Relaxed structures: AlHfNbO6

The amount of N in AlHfNbO6 was varied, by putting it in place of one O atom (site 1 of 3) in cells of 36 and 18 atoms. In each cell the atoms and the lattice relaxed.

N substituting for O (site 1 of 3) in AlHfNbO6 (P42nm), 4.17% N, spin-polarized, relaxed in HSE06:
36
Lattice="4.654 4.654 0 4.668 -4.668 -0.0034 -0.0037 4.6577 -9.1329" pbc="T T T"
O 6.131 1.444 -9.105
O 3.219 3.168 -9.083
O 7.864 3.177 -9.105
O 6.14 6.089 -9.083
Al 2.347 2.307 -7.633
Al 7.01 2.298 -7.631
O 3.685 5.623 -7.574
O 3.73 0.924 -7.512
O 0.954 3.7 -7.545
N 5.624 3.684 -7.458
O 6.105 1.357 -6.18
O 3.257 3.249 -6.212
O 7.951 3.203 -6.18
O 6.059 6.051 -6.212
Nb 4.699 -0.045 -6.111
Nb 4.57 4.738 -6.082
Hf 2.35 2.304 -4.594
Hf 6.935 2.373 -4.608
O 5.541 -0.887 -4.521
O 3.805 0.849 -4.531
O 5.496 3.812 -4.492
O 3.763 5.546 -4.47
Al 4.661 -0.007 -3.063
O 3.274 -1.387 -2.958
O 1.386 1.389 -2.972
O 6.041 1.38 -2.958
O 3.265 3.269 -2.972
Al 4.648 4.66 -3.044
O 5.577 -0.923 -1.636
O 3.731 0.923 -1.65
O 8.403 0.905 -1.625
Nb 6.989 2.319 -1.552
O 5.58 3.728 -1.61
Nb 2.313 2.341 -1.541
Hf 4.638 0.016 -0.054
Hf 4.648 4.66 -0.031

N substituting for O (site 1 of 3) in AlHfNbO6 (P42nm), 4.17% N, spin-polarized, relaxed in PBEsol:
36
Lattice="4.6596 4.6596 0 4.6656 -4.6656 -0.005 0.0019 4.6577 -9.128" pbc="T T T"
O 6.113 1.461 -9.095
O 3.241 3.163 -9.075
O 7.858 3.206 -9.095
O 6.157 6.079 -9.075
Al 2.349 2.31 -7.63
Al 7.012 2.307 -7.628
O 0.961 3.698 -7.566
O 3.691 5.629 -7.603
O 3.728 0.932 -7.498
N 5.628 3.692 -7.429
O 6.116 1.359 -6.181
O 7.96 3.203 -6.181
O 3.249 3.256 -6.208
O 6.063 6.071 -6.208
Nb 4.712 -0.053 -6.109
Nb 4.571 4.748 -6.089
Hf 2.359 2.3 -4.588
Hf 6.939 2.38 -4.608
O 5.55 -0.89 -4.515
O 3.807 0.853 -4.529
O 5.506 3.813 -4.49
O 3.762 5.557 -4.46
Al 4.665 -0.006 -3.06
O 3.273 -1.376 -2.964
O 1.391 1.382 -2.978
O 6.036 1.387 -2.964
O 3.278 3.268 -2.978
Al 4.652 4.667 -3.047
O 5.581 -0.922 -1.648
O 3.738 0.921 -1.629
O 8.405 0.914 -1.636
Nb 6.987 2.332 -1.551
O 5.579 3.74 -1.596
Nb 2.329 2.33 -1.536
Hf 4.672 -0.012 -0.046
Hf 9.299 0.02 -0.037

N substituting for O (site 1 of 3) in AlHfNbO6 (P42nm), 4.17% N, spin-polarized, relaxed in r2SCAN:
36
Lattice="4.6595 4.6595 0 4.6719 -4.6719 -0.0033 -0.003 4.6625 -9.1498" pbc="T T T"
O 6.13 1.448 -9.114
O 3.229 3.172 -9.093
O 7.871 3.189 -9.114
O 6.147 6.09 -9.093
Al 2.349 2.31 -7.646
Al 7.016 2.303 -7.644
O 0.961 3.699 -7.572
O 3.685 5.634 -7.602
O 3.728 0.931 -7.529
N 5.63 3.689 -7.475
O 6.116 1.362 -6.194
O 7.957 3.203 -6.194
O 3.254 3.251 -6.223
O 6.068 6.065 -6.223
Nb 4.707 -0.047 -6.121
Nb 4.574 4.745 -6.095
Hf 2.354 2.305 -4.599
Hf 6.943 2.376 -4.614
O 5.55 -0.89 -4.523
O 3.807 0.853 -4.534
O 5.507 3.812 -4.497
O 3.764 5.555 -4.471
Al 4.666 -0.007 -3.067
Al 4.653 4.666 -3.051
O 3.281 -1.382 -2.972
O 1.384 1.384 -2.986
O 6.041 1.378 -2.972
O 3.276 3.276 -2.986
O 5.58 -0.921 -1.642
O 3.738 0.922 -1.649
O 8.414 0.905 -1.63
Nb 6.995 2.324 -1.553
O 5.582 3.737 -1.611
Nb 2.319 2.341 -1.541
Hf 4.649 0.011 -0.05
Hf 9.32 -0.001 -0.033

N substituting for O (site 1 of 3) in AlHfNbO6 (P42nm), 8.33% N, spin-polarized, relaxed in HSE06:
18
Lattice="4.6658 -0.0133 -0.0043 -0.0133 4.6658 0.0043 -0.0085 0.0085 9.1541" pbc="T T T"
O 1.486 1.427 0.034
O 3.225 3.166 0.034
Al 2.359 2.293 1.495
O 3.704 0.949 1.581
N 0.969 3.684 1.666
O 1.43 1.358 2.941
O 3.294 3.223 2.941
Nb 4.612 0.041 3.057
Hf 2.286 2.366 4.542
O 3.773 0.88 4.656
O 0.839 3.814 4.658
Al 4.653 0 6.093
O 1.374 1.401 6.179
O 3.252 3.279 6.179
O 3.728 0.924 7.503
O 0.902 3.751 7.536
Nb 2.306 2.347 7.6
Hf 4.629 0.024 9.101

N substituting for O (site 1 of 3) in AlHfNbO6 (P42nm), 8.33% N, spin-polarized, relaxed in PBEsol:
18
Lattice="4.668 -0.0075 -0.0067 -0.0075 4.668 0.0067 -0.0131 0.0131 9.1471" pbc="T T T"
O 1.48 1.43 0.038
O 3.231 3.181 0.038
Al 2.358 2.302 1.493
O 3.702 0.958 1.564
N 0.97 3.691 1.676
O 1.431 1.372 2.935
O 3.288 3.229 2.935
Nb 4.618 0.043 3.044
Hf 2.293 2.367 4.54
O 3.767 0.893 4.659
O 0.847 3.813 4.658
Al 4.652 0.008 6.085
O 1.371 1.403 6.168
O 3.258 3.29 6.168
O 3.729 0.931 7.503
O 0.902 3.758 7.532
Nb 2.311 2.349 7.596
Hf 4.637 0.023 9.098

N substituting for O (site 1 of 3) in AlHfNbO6 (P42nm), 8.33% N, spin-polarized, relaxed in r2SCAN:
18
Lattice="4.6708 -0.0124 -0.0044 -0.0124 4.6708 0.0044 -0.0085 0.0085 9.1708" pbc="T T T"
O 1.484 1.427 0.042
O 3.232 3.174 0.042
Al 2.361 2.297 1.5
O 3.703 0.955 1.575
N 0.971 3.688 1.661
O 1.435 1.367 2.945
O 3.292 3.223 2.945
Nb 4.619 0.039 3.061
Hf 2.293 2.366 4.554
O 3.774 0.884 4.673
O 0.845 3.813 4.67
Al 4.658 0 6.104
O 1.371 1.397 6.183
O 3.261 3.287 6.183
O 3.735 0.924 7.517
O 0.9 3.758 7.548
Nb 2.309 2.349 7.616
Hf 4.634 0.024 9.12
